Relaxed structures from a DFT study of interstitial As in Si2CN4 (Aea2)

They can include metastable forms and reference structures, such as a clean host or a free molecule. Learned potentials proposed many of the starting structures, and made any amorphous part.

A periodic cell (AsC12N48Si24, atomic moments summing to 0.6 μB), relaxed in r2SCAN:
85
Lattice="10.9346 0 0 5.4673 -6.963 -7.2743 5.4673 6.963 -7.2743" pbc="T T T"
As 13.112 -0.078 -14.303
C 16.404 0.039 -14.296
N 19.288 -1.218 -11.859
C 19.091 -0.033 -11.908
N 18.885 1.153 -11.885
C 13.679 0.035 -11.666
N 13.508 1.236 -11.626
N 13.884 -1.157 -11.533
Si 13.099 -4.15 -9.685
Si 7.669 -4.116 -9.715
Si 10.368 -2.802 -9.692
Si 15.872 -2.836 -9.658
Si 11.407 2.832 -9.678
Si 16.9 2.828 -9.672
Si 14.143 4.142 -9.677
Si 8.709 4.153 -9.745
N 10.777 -1.178 -9.469
C 10.864 0.024 -9.475
N 16.308 -1.221 -9.36
C 16.446 -0.019 -9.401
N 10.944 1.227 -9.425
N 16.598 1.18 -9.379
N 17.079 -3.865 -8.932
N 11.583 -3.77 -8.939
N 14.341 -3.2 -8.939
N 8.847 -3.126 -8.923
N 12.933 3.143 -8.935
N 7.472 3.272 -8.925
N 10.202 3.834 -8.931
N 15.66 3.783 -8.938
Si 11.419 -4.107 -7.261
Si 14.192 -2.876 -7.263
Si 13.061 2.754 -7.262
Si 10.383 4.191 -7.253
Si 15.749 4.2 -7.265
Si 6.036 -4.227 -7.249
Si 8.701 -2.743 -7.243
Si 7.636 2.93 -7.242
N 15.688 5.903 -7.082
N 10.996 -5.721 -6.973
N 13.936 -1.233 -6.962
N 8.328 -1.102 -7.001
C 13.634 -0.065 -7.021
C 8.178 0.098 -7.015
N 13.33 1.101 -7.022
N 8.031 1.298 -6.973
N 10.847 5.798 -7.009
C 5.742 6.682 -7.038
N 6.031 -5.931 -6.945
N 7.518 -3.753 -6.479
N 12.939 -3.791 -6.514
N 15.687 -3.338 -6.523
N 10.229 -3.102 -6.508
N 11.55 3.16 -6.516
N 6.12 3.318 -6.513
N 14.293 3.671 -6.5
N 8.842 3.937 -6.482
Si 4.916 -2.86 -4.873
Si 5.963 2.836 -4.864
Si 14.155 4.119 -4.855
Si 13.094 -4.181 -4.845
Si 7.66 -4.122 -4.797
Si 10.388 -2.795 -4.817
Si 11.413 2.828 -4.833
Si 8.702 4.201 -4.769
N 5.266 -1.209 -4.73
C 5.445 -0.014 -4.74
N 5.623 1.181 -4.715
C 10.919 0.01 -4.564
N 10.798 -1.188 -4.517
N 11.046 1.207 -4.542
N 6.138 -3.765 -4.072
N 11.589 -3.797 -4.083
N 3.417 -3.254 -4.116
N 8.869 -3.143 -4.08
N 7.472 3.191 -4.088
N 12.914 3.22 -4.093
N 4.727 3.749 -4.08
N 10.218 3.794 -4.063
N 2.924 -1.151 -2.482
C 2.826 0.048 -2.478
N 2.745 1.249 -2.392
N 8.211 -1.215 -2.185
C 8.107 -0.016 -2.187
N 7.982 1.185 -2.143

A periodic cell (AsC24N96Si48, charge -3), relaxed in r2SCAN:
169
Lattice="0 -13.9259 0 0 0 -14.5487 10.9346 -6.963 -7.2743" pbc="T T T"
N 10.822 -19.621 -21.622
N 10.277 -17.015 -21.089
Si 7.7 -18.086 -19.404
Si 10.438 -16.726 -19.416
Si 8.724 -9.783 -19.405
C 10.933 -13.893 -19.166
N 10.777 -15.089 -19.097
N 8.282 -8.183 -19.079
C 8.186 -6.982 -19.148
N 8.048 -5.784 -19.112
N 6.179 -17.724 -18.655
N 8.911 -17.103 -18.658
N 7.51 -10.771 -18.651
N 10.237 -10.129 -18.64
Si 8.755 -16.76 -16.984
Si 7.662 -11.122 -16.98
Si 4.938 -9.778 -16.971
Si 10.404 -9.785 -16.971
Si 5.998 -4.135 -16.977
N 8.38 -15.134 -16.7
C 8.214 -13.941 -16.738
N 8.056 -12.746 -16.711
N 5.405 -8.167 -16.725
N 10.76 -8.161 -16.672
C 5.523 -6.968 -16.744
C 10.933 -6.968 -16.727
N 5.657 -5.771 -16.704
N 7.532 -17.721 -16.234
N 10.267 -17.114 -16.23
C 2.697 -13.898 -16.223
N 6.148 -10.775 -16.228
N 8.887 -10.163 -16.224
N 3.42 -10.05 -16.24
N 4.794 -3.176 -16.227
Si 7.694 -18.089 -14.562
Si 10.42 -16.764 -14.556
Si 5.986 -11.154 -14.555
Si 0.507 -11.149 -14.576
Si 3.254 -9.76 -14.552
Si 8.729 -9.812 -14.551
Si 2.174 -4.092 -14.562
Si 4.945 -16.808 -14.543
As 2.086 -14.594 -14.372
N 2.357 -5.785 -14.391
N 10.79 -15.13 -14.294
C 5.494 -13.986 -14.303
C 0.206 -13.921 -14.342
N 5.689 -12.794 -14.296
N 8.36 -8.184 -14.284
C 8.226 -6.987 -14.328
C 2.689 -6.943 -14.341
N 8.093 -5.789 -14.313
N 5.337 -15.18 -14.249
N 3.015 -8.105 -14.241
N 6.196 -17.75 -13.8
N 8.907 -17.122 -13.81
N 7.51 -10.773 -13.806
N 2.029 -10.703 -13.824
N 4.778 -10.185 -13.809
N 10.247 -10.159 -13.802
N 0.669 -3.682 -13.806
N 3.51 -3.37 -13.75
C 2.672 -13.979 -12.417
Si 2.211 -11.222 -12.179
Si 0.536 -4.095 -12.15
Si 8.736 -16.764 -12.133
Si 7.668 -11.123 -12.127
Si 4.919 -9.831 -12.134
Si 10.4 -9.772 -12.127
Si 6.005 -4.176 -12.122
Si 3.277 -2.764 -12.129
C 10.911 -20.866 -11.896
N 8.329 -15.142 -11.891
C 8.185 -13.946 -11.908
N 2.575 -12.802 -11.883
N 8.043 -12.75 -11.87
N 5.32 -8.202 -11.873
N 10.719 -8.131 -11.902
C 5.484 -7.009 -11.904
N 5.656 -5.815 -11.875
N 0.147 -5.732 -11.891
N 3.007 -15.085 -11.801
N 7.531 -17.739 -11.379
N 10.254 -17.068 -11.385
N 6.158 -10.774 -11.375
N 0.705 -10.745 -11.388
N 3.414 -10.183 -11.392
N 8.893 -10.17 -11.382
N 2.047 -3.773 -11.377
N 4.797 -3.218 -11.364
Si 7.691 -18.07 -9.693
Si 4.942 -16.755 -9.707
Si 10.417 -16.697 -9.701
Si 0.551 -11.122 -9.729
Si 6 -11.126 -9.697
Si 3.262 -9.812 -9.732
Si 8.72 -9.766 -9.707
Si 2.204 -4.143 -9.719
N 8.216 -8.163 -9.576
N 10.71 -15.037 -9.487
C 10.893 -13.844 -9.492
N 2.895 -8.173 -9.471
C 2.728 -6.978 -9.495
C 8.157 -6.963 -9.501
N 2.561 -5.783 -9.456
N 5.339 -15.14 -9.396
C 5.473 -13.944 -9.449
N 0.146 -12.736 -9.419
N 5.635 -12.749 -9.418
N 8.052 -5.765 -9.413
N 8.891 -17.075 -8.963
N 7.516 -10.756 -8.951
N 4.776 -10.154 -8.958
N 10.235 -10.056 -8.951
N 6.169 -17.718 -8.95
N 2.047 -10.752 -8.944
N 0.691 -3.792 -8.945
N 3.436 -3.212 -8.941
Si 8.758 -16.748 -7.274
Si 2.21 -11.112 -7.272
Si 7.673 -11.112 -7.271
Si 4.932 -9.791 -7.283
Si 10.369 -9.592 -7.257
Si 0.549 -4.145 -7.269
Si 6.023 -4.149 -7.278
Si 3.281 -2.836 -7.274
C 5.472 -6.969 -7.051
N 2.91 -15.13 -7.021
N 8.295 -15.138 -7.013
C 2.752 -13.935 -7.047
C 8.147 -13.944 -7.048
N 7.984 -12.751 -7.023
N 2.593 -12.74 -7.016
N 5.302 -8.162 -7.029
N 10.268 -7.947 -7.029
C 0.018 -6.973 -7.045
N 0.179 -5.778 -7.011
N 5.629 -5.775 -7.013
N 7.535 -17.726 -6.529
N 0.699 -10.755 -6.519
N 6.146 -10.751 -6.529
N 8.883 -10.187 -6.508
N 3.421 -10.137 -6.523
N 2.056 -3.785 -6.512
N 4.794 -3.198 -6.527
Si 5.991 -11.115 -4.852
Si 4.955 -16.751 -4.848
Si 0.55 -11.087 -4.825
Si 3.262 -9.781 -4.837
Si 2.223 -4.106 -4.817
N 5.413 -15.137 -4.66
C 5.49 -13.936 -4.641
N 0.137 -12.711 -4.585
N 5.606 -12.736 -4.592
N 2.91 -8.138 -4.603
C 2.74 -6.943 -4.615
N 2.569 -5.75 -4.577
N 2.052 -10.729 -4.09
N 4.789 -10.129 -4.106
N 0.699 -3.735 -4.096
N 3.451 -3.157 -4.091
N 3.071 -14.927 -2.399
Si 2.223 -11.139 -2.378
Si 0.536 -4.052 -2.401
Si 3.274 -2.64 -2.414
N 0.127 -5.687 -2.179
N 2.625 -12.67 -2.047
N 0.697 -10.662 -1.691
N 2.058 -3.699 -1.687

A periodic cell (AsC24N96Si48, charge -1), relaxed in r2SCAN:
169
Lattice="0 -13.9259 0 0 0 -14.5487 10.9346 -6.963 -7.2743" pbc="T T T"
C 10.901 -20.858 -21.622
N 10.802 -8.134 -21.557
N 10.242 -17.056 -21.082
Si 7.68 -18.03 -19.399
Si 10.393 -16.68 -19.406
Si 8.734 -9.738 -19.42
N 10.732 -15.041 -19.162
C 8.215 -6.917 -19.163
N 8.354 -8.115 -19.15
N 8.074 -5.721 -19.11
N 7.518 -10.705 -18.671
N 10.245 -10.097 -18.661
N 8.877 -17.039 -18.648
Si 8.723 -16.701 -16.967
Si 7.685 -11.061 -17.003
Si 4.923 -9.768 -16.992
Si 10.419 -9.748 -16.982
Si 6.008 -4.14 -16.992
C 8.202 -13.885 -16.753
N 8.056 -12.689 -16.759
C 5.466 -6.954 -16.761
C 10.923 -20.851 -16.744
N 8.351 -15.079 -16.681
N 5.249 -8.138 -16.73
N 10.795 -8.125 -16.707
N 5.683 -5.771 -16.732
N 6.181 -10.677 -16.255
N 7.507 -17.68 -16.224
N 10.236 -17.062 -16.218
N 3.423 -10.151 -16.22
N 8.905 -10.116 -16.233
N 4.761 -3.233 -16.236
Si 7.669 -18.08 -14.555
Si 4.958 -16.777 -14.573
C 5.546 -13.965 -14.568
N 5.661 -12.767 -14.589
Si 0.506 -11.083 -14.563
Si 6.012 -11.118 -14.605
Si 8.729 -9.795 -14.551
Si 10.394 -16.741 -14.539
N 5.439 -15.163 -14.49
Si 3.261 -9.806 -14.534
Si 2.22 -4.128 -14.537
N 0.051 -12.695 -14.373
C 10.927 -13.925 -14.31
N 2.939 -8.156 -14.267
N 8.334 -8.176 -14.266
C 2.768 -6.96 -14.297
C 8.2 -6.979 -14.326
N 2.605 -5.762 -14.27
N 8.065 -5.781 -14.328
N 10.753 -15.117 -14.242
N 6.15 -17.757 -13.794
N 8.88 -17.117 -13.795
N 2.023 -10.762 -13.804
N 7.513 -10.782 -13.814
N 4.776 -10.222 -13.804
N 10.245 -10.147 -13.805
N 0.695 -3.761 -13.813
N 3.435 -3.13 -13.798
Si 8.721 -16.779 -12.118
Si 2.133 -11.199 -12.127
Si 7.685 -11.145 -12.132
Si 4.941 -9.899 -12.115
Si 10.396 -9.789 -12.128
Si 5.998 -4.22 -12.11
Si 0.549 -4.073 -12.13
Si 3.34 -2.753 -12.105
C 8.266 -13.953 -11.899
N 2.116 -12.895 -11.942
N 8.174 -12.75 -11.906
N 10.773 -8.163 -11.87
C 5.486 -7.066 -11.896
C 0.014 -6.892 -11.892
N 5.677 -5.873 -11.893
N 8.357 -15.153 -11.837
N 3.358 -14.987 -11.789
C 3.1 -13.68 -11.819
N 5.3 -8.26 -11.849
N 0.234 -5.708 -11.837
As 5.033 -13.87 -11.677
N 7.521 -17.764 -11.374
N 10.246 -17.117 -11.383
N 6.161 -10.873 -11.375
N 0.667 -10.665 -11.366
N 3.428 -10.295 -11.382
N 8.879 -10.144 -11.384
N 2.046 -3.648 -11.378
N 4.803 -3.261 -11.343
Si 7.667 -18.086 -9.685
Si 4.956 -16.702 -9.66
Si 10.394 -16.737 -9.712
C 5.346 -13.954 -9.714
Si 5.993 -11.254 -9.657
Si 0.509 -11.07 -9.707
Si 3.275 -9.828 -9.729
Si 8.717 -9.793 -9.703
Si 2.213 -4.132 -9.724
N 2.903 -8.178 -9.566
C 2.726 -6.983 -9.592
N 2.541 -5.79 -9.582
N 10.76 -15.107 -9.464
C 10.926 -13.914 -9.472
C 8.216 -6.969 -9.455
N 0.099 -12.688 -9.431
N 8.357 -8.166 -9.443
N 8.084 -5.773 -9.405
N 5.285 -15.14 -9.181
N 5.719 -12.822 -9.176
N 8.883 -17.091 -8.958
N 7.519 -10.762 -8.954
N 2.031 -10.746 -8.954
N 4.785 -10.173 -8.973
N 10.249 -10.124 -8.962
N 0.691 -3.777 -8.966
N 6.155 -17.754 -8.944
N 3.43 -3.229 -8.935
Si 8.72 -16.71 -7.286
Si 2.197 -11.124 -7.287
Si 7.679 -11.103 -7.281
Si 4.934 -9.796 -7.306
Si 10.408 -9.752 -7.288
Si 0.535 -4.14 -7.292
Si 6.003 -4.148 -7.269
Si 3.271 -2.825 -7.283
N 2.847 -15.14 -6.989
N 8.349 -15.091 -7.021
C 2.716 -13.944 -7.042
C 8.215 -13.893 -7.017
N 2.551 -12.749 -7.018
N 5.273 -8.159 -7.047
C 5.465 -6.968 -7.04
N 0.165 -5.77 -7.04
N 5.655 -5.779 -6.967
N 8.122 -12.694 -6.926
N 7.518 -17.686 -6.524
N 0.683 -10.749 -6.53
N 6.165 -10.726 -6.532
N 3.421 -10.159 -6.541
N 8.89 -10.096 -6.543
N 2.042 -3.796 -6.531
N 4.773 -3.196 -6.515
Si 4.927 -16.732 -4.857
Si 0.535 -11.113 -4.855
Si 6.006 -11.089 -4.865
Si 3.262 -9.787 -4.871
Si 2.199 -4.144 -4.857
N 5.291 -15.103 -4.587
C 5.469 -13.91 -4.624
N 0.167 -12.739 -4.586
N 5.646 -12.718 -4.585
N 2.88 -8.161 -4.612
C 2.728 -6.965 -4.627
N 2.575 -5.77 -4.582
C 0.003 -0.007 -4.621
N 6.158 -17.685 -4.108
N 2.048 -10.75 -4.107
N 4.772 -10.136 -4.115
N 0.684 -3.789 -4.103
N 3.412 -3.173 -4.106
Si 2.197 -11.103 -2.428
Si 0.53 -4.136 -2.423
Si 3.262 -2.827 -2.43
N 2.911 -15.121 -2.157
C 2.732 -13.928 -2.191
N 2.553 -12.736 -2.167
N 0.162 -5.759 -2.148
N 0.688 -10.719 -1.687
N 2.044 -3.781 -1.67

A periodic cell (AsC24N96Si48, charge +1), relaxed in r2SCAN:
169
Lattice="0 -13.9259 0 0 0 -14.5487 10.9346 -6.963 -7.2743" pbc="T T T"
N 10.786 -8.07 -21.275
N 10.233 -17.05 -21.046
Si 7.683 -18.071 -19.403
Si 10.403 -16.718 -19.362
Si 8.732 -9.762 -19.384
N 8.092 -5.761 -19.155
N 10.792 -15.107 -19.068
N 8.313 -8.159 -19.055
C 8.206 -6.961 -19.137
N 7.525 -10.767 -18.661
N 8.881 -17.089 -18.646
N 10.252 -10.129 -18.648
Si 8.723 -16.758 -16.968
Si 7.691 -11.132 -16.989
Si 4.956 -9.821 -16.98
Si 10.413 -9.781 -16.971
Si 6.013 -4.186 -16.983
N 8.311 -15.151 -16.664
C 8.184 -13.954 -16.726
N 8.049 -12.757 -16.724
N 5.219 -8.186 -16.665
N 10.771 -8.156 -16.684
C 5.427 -6.998 -16.729
N 5.617 -5.808 -16.731
N 7.524 -17.761 -16.23
N 10.252 -17.093 -16.24
N 6.18 -10.767 -16.232
N 3.466 -10.297 -16.218
N 8.9 -10.166 -16.231
N 4.804 -3.202 -16.22
Si 7.681 -18.116 -14.553
Si 10.393 -16.718 -14.573
Si 6.009 -11.14 -14.559
Si 0.519 -10.974 -14.555
Si 3.278 -9.819 -14.558
Si 8.728 -9.816 -14.559
Si 2.198 -4.138 -14.558
Si 4.959 -16.784 -14.534
N 2.874 -8.185 -14.399
C 2.712 -6.987 -14.42
N 2.541 -5.792 -14.409
N 5.319 -15.155 -14.274
N 10.676 -15.085 -14.293
C 5.468 -13.96 -14.324
C 10.905 -13.903 -14.311
N 5.599 -12.762 -14.325
N 8.323 -8.204 -14.281
C 8.182 -7.008 -14.316
N 8.039 -5.812 -14.281
N 6.171 -17.753 -13.792
N 8.902 -17.15 -13.808
N 2.04 -10.769 -13.799
N 7.522 -10.797 -13.802
N 4.786 -10.174 -13.805
N 10.248 -10.147 -13.809
N 0.693 -3.753 -13.807
N 3.44 -3.216 -13.797
C 10.905 -20.865 -12.102
Si 8.727 -16.776 -12.141
Si 2.196 -11.131 -12.117
Si 7.683 -11.144 -12.123
Si 4.95 -9.82 -12.127
Si 10.388 -9.77 -12.146
Si 6.013 -4.186 -12.114
Si 0.534 -4.126 -12.13
Si 3.284 -2.844 -12.122
N 8.315 -15.163 -11.879
N 2.941 -15.139 -11.859
C 2.734 -13.953 -11.9
C 8.196 -13.963 -11.895
N 2.53 -12.765 -11.893
N 5.317 -8.195 -11.87
N 10.706 -8.116 -11.922
C 5.481 -7.002 -11.886
C 0.005 -6.948 -11.874
N 0.156 -5.755 -11.898
N 8.073 -12.764 -11.849
N 5.644 -5.809 -11.839
N 7.536 -17.759 -11.367
N 10.258 -17.101 -11.383
N 0.681 -10.761 -11.381
N 6.166 -10.79 -11.377
N 3.43 -10.173 -11.388
N 8.894 -10.159 -11.373
N 2.053 -3.791 -11.377
N 4.797 -3.21 -11.373
Si 7.68 -18.064 -9.684
Si 4.945 -16.761 -9.7
Si 10.376 -16.619 -9.733
Si 0.535 -11.111 -9.7
Si 6.015 -11.135 -9.694
Si 3.285 -9.787 -9.716
Si 8.704 -9.768 -9.707
Si 2.211 -4.15 -9.7
N 10.637 -14.965 -9.556
C 5.487 -13.948 -9.453
C 10.849 -13.779 -9.491
N 2.921 -8.161 -9.457
N 8.137 -8.171 -9.534
C 2.752 -6.968 -9.477
C 8.068 -6.973 -9.467
N 5.339 -15.143 -9.435
N 5.638 -12.753 -9.409
N 0.161 -12.731 -9.416
N 2.584 -5.775 -9.438
C -0.001 0 -9.446
As 10.875 -20.18 -9.259
N 8.082 -5.765 -9.334
N 2.061 -10.748 -8.974
N 4.8 -10.151 -8.963
N 0.7 -3.784 -8.951
N 3.429 -3.179 -8.951
N 6.163 -17.728 -8.947
N 8.902 -17.082 -8.95
N 7.538 -10.778 -8.946
N 10.252 -9.962 -8.943
C 10.898 -7.042 -7.424
Si 8.717 -16.711 -7.27
Si 2.223 -11.083 -7.298
Si 7.699 -11.086 -7.261
Si 4.957 -9.78 -7.29
Si 0.547 -4.138 -7.277
Si 6.003 -4.147 -7.27
Si 3.272 -2.801 -7.278
Si 10.418 -9.685 -7.23
N 2.904 -15.099 -7.013
N 8.341 -15.091 -7.023
C 2.742 -13.904 -7.047
C 8.217 -13.893 -7.014
N 2.575 -12.71 -7.013
N 5.328 -8.155 -7.03
C 5.484 -6.962 -7.032
N 0.192 -5.757 -6.988
N 5.65 -5.769 -6.972
N 8.096 -12.696 -6.942
N 0.725 -10.654 -6.559
N 7.519 -17.697 -6.528
N 6.17 -10.749 -6.534
N 3.443 -10.126 -6.537
N 8.892 -10.076 -6.523
N 2.056 -3.766 -6.518
N 4.787 -3.17 -6.529
Si 4.958 -16.744 -4.857
N 0.168 -12.714 -4.867
Si 0.539 -11.063 -4.914
Si 6.009 -11.111 -4.862
Si 3.284 -9.761 -4.868
Si 2.199 -4.125 -4.844
N 5.34 -15.124 -4.579
C 5.478 -13.927 -4.613
N 5.601 -12.727 -4.575
N 2.881 -8.145 -4.582
C 2.712 -6.949 -4.597
N 2.535 -5.756 -4.545
N 6.16 -17.732 -4.107
N 2.056 -10.755 -4.123
N 4.791 -10.136 -4.111
N 0.698 -3.707 -4.09
N 3.437 -3.166 -4.101
Si 2.153 -11.041 -2.448
Si 0.515 -4.017 -2.409
Si 3.322 -2.827 -2.433
N 3.064 -15.025 -2.218
C 2.608 -13.931 -2.226
N 2.002 -12.83 -2.186
N 0.112 -5.631 -2.101
N 0.723 -10.506 -1.657
N 2.04 -3.663 -1.667
N 0.026 -12.671 -0.163

A periodic cell (AsC24N96Si48, charge +3), relaxed in r2SCAN:
169
Lattice="0 -13.9259 0 0 0 -14.5487 10.9346 -6.963 -7.2743" pbc="T T T"
N 10.794 -8.14 -21.548
N 10.234 -17.117 -21.077
Si 7.642 -18.107 -19.401
Si 10.344 -16.83 -19.407
Si 8.716 -9.793 -19.4
N 10.656 -15.091 -19.176
N 8.452 -8.171 -19.08
C 8.242 -6.983 -19.138
N 8.05 -5.795 -19.131
N 8.861 -17.131 -18.641
N 7.518 -10.763 -18.645
N 10.248 -10.237 -18.631
Si 8.709 -16.769 -16.956
Si 7.663 -11.126 -16.966
Si 4.942 -9.784 -16.993
Si 10.388 -9.798 -16.953
Si 5.982 -4.162 -16.969
N 10.811 -8.187 -16.771
N 8.35 -15.14 -16.713
C 8.189 -13.945 -16.733
N 8.049 -12.748 -16.705
N 5.294 -8.161 -16.706
C 5.439 -6.965 -16.724
N 5.564 -5.766 -16.66
N 7.5 -17.745 -16.218
N 10.236 -17.12 -16.221
N 6.154 -10.742 -16.221
N 8.89 -10.161 -16.217
N 3.422 -10.149 -16.237
N 4.784 -3.147 -16.236
Si 4.96 -16.681 -14.58
Si 0.539 -11.096 -14.557
Si 3.281 -9.783 -14.587
Si 2.21 -4.049 -14.573
Si 7.654 -18.085 -14.538
Si 10.39 -16.764 -14.539
Si 5.993 -11.071 -14.545
Si 8.73 -9.784 -14.541
N 2.893 -8.061 -14.47
C 2.753 -6.889 -14.372
N 5.294 -15.065 -14.262
N 10.763 -15.137 -14.287
C 0.038 -13.91 -14.292
C 5.428 -13.866 -14.29
C 10.927 -13.946 -14.324
N 8.354 -8.161 -14.3
C 8.166 -6.971 -14.29
N 0.232 -12.722 -14.234
N 5.542 -12.668 -14.241
N 7.962 -5.784 -14.212
N 2.618 -5.688 -14.03
N 6.137 -17.673 -13.802
N 8.875 -17.119 -13.797
N 2.043 -10.659 -13.784
N 7.508 -10.748 -13.795
N 4.78 -10.055 -13.794
N 10.25 -10.148 -13.801
N 0.686 -3.761 -13.813
N 3.424 -3.101 -13.808
Si 0.493 -4.122 -12.177
Si 3.324 -2.692 -12.155
Si 8.721 -16.758 -12.122
Si 2.204 -11.062 -12.12
Si 7.673 -11.124 -12.125
Si 4.952 -9.757 -12.108
Si 10.412 -9.792 -12.118
Si 5.984 -4.083 -12.133
C 8.153 -13.951 -11.878
N 7.988 -12.756 -11.856
N 2.551 -12.719 -11.874
C 0.095 -7.015 -11.932
C 10.93 -6.978 -11.875
C 5.416 -6.898 -11.884
N 0.651 -5.877 -11.9
As 2.684 -5.866 -11.856
N 5.338 -5.673 -11.868
N 2.662 -15.137 -11.757
N 8.305 -15.147 -11.84
C 2.618 -13.918 -11.845
N 10.779 -8.174 -11.844
N 5.302 -8.09 -11.837
N 7.5 -17.756 -11.383
N 10.236 -17.112 -11.375
N 0.695 -10.692 -11.362
N 6.162 -10.711 -11.368
N 8.896 -10.166 -11.378
N 3.42 -10.088 -11.354
N 2.166 -3.962 -11.448
N 4.791 -3.071 -11.375
Si 7.659 -18.099 -9.7
Si 10.39 -16.754 -9.703
Si 4.962 -16.7 -9.675
Si 0.517 -11.117 -9.688
Si 6.018 -11.095 -9.691
Si 3.283 -9.848 -9.654
Si 8.742 -9.796 -9.708
N 2.621 -5.794 -9.663
Si 2.219 -4.111 -9.605
N 0.159 -12.755 -9.509
C 8.184 -6.989 -9.458
C 0.01 -0.024 -9.52
N 5.293 -15.092 -9.365
N 10.751 -15.129 -9.416
C 5.455 -13.898 -9.431
C 10.931 -13.939 -9.435
N 5.601 -12.706 -9.438
N 8.359 -8.18 -9.426
C 2.755 -6.995 -9.368
N 7.994 -5.799 -9.431
N 2.894 -8.169 -9.314
N 6.141 -17.718 -8.958
N 8.876 -17.127 -8.954
N 10.263 -10.142 -8.957
N 0.693 -3.81 -8.958
N 2.039 -10.77 -8.94
N 7.532 -10.767 -8.947
N 4.799 -10.129 -8.935
N 3.43 -3.162 -8.939
Si 8.707 -16.762 -7.285
Si 7.68 -11.129 -7.272
Si 10.38 -9.74 -7.3
Si 0.525 -4.162 -7.252
Si 5.986 -4.159 -7.276
Si 2.195 -11.121 -7.25
Si 4.95 -9.793 -7.245
Si 3.265 -2.806 -7.237
N 0.174 -5.79 -7.053
N 2.861 -15.129 -6.985
N 8.354 -15.138 -6.995
C 2.719 -13.932 -7.016
C 8.212 -13.941 -7.026
N 2.571 -12.739 -6.995
N 8.096 -12.74 -6.98
N 5.326 -8.172 -6.979
C 5.463 -6.975 -7.026
N 5.583 -5.776 -7.026
N 7.503 -17.738 -6.528
N 0.677 -10.763 -6.522
N 6.166 -10.777 -6.522
N 3.419 -10.144 -6.528
N 8.895 -10.14 -6.523
N 2.054 -3.816 -6.535
N 4.783 -3.177 -6.526
Si 4.941 -16.755 -4.846
Si 0.519 -11.126 -4.845
Si 5.999 -11.136 -4.846
Si 3.262 -9.794 -4.847
Si 2.209 -4.171 -4.848
N 5.334 -15.144 -4.558
C 5.485 -13.949 -4.593
N 5.642 -12.755 -4.564
N 0.145 -12.746 -4.57
N 2.894 -8.175 -4.564
C 2.742 -6.98 -4.601
N 2.591 -5.784 -4.576
N 6.138 -17.752 -4.1
N 2.04 -10.764 -4.106
N 4.783 -10.157 -4.109
N 0.69 -3.817 -4.103
N 3.416 -3.179 -4.113
Si 2.195 -11.123 -2.437
Si 0.533 -4.17 -2.43
Si 3.27 -2.803 -2.448
C 2.711 -13.933 -2.175
N 2.847 -15.132 -2.139
N 2.569 -12.738 -2.136
N 0.19 -5.785 -2.092
N 0.688 -10.746 -1.676
N 2.07 -3.814 -1.687
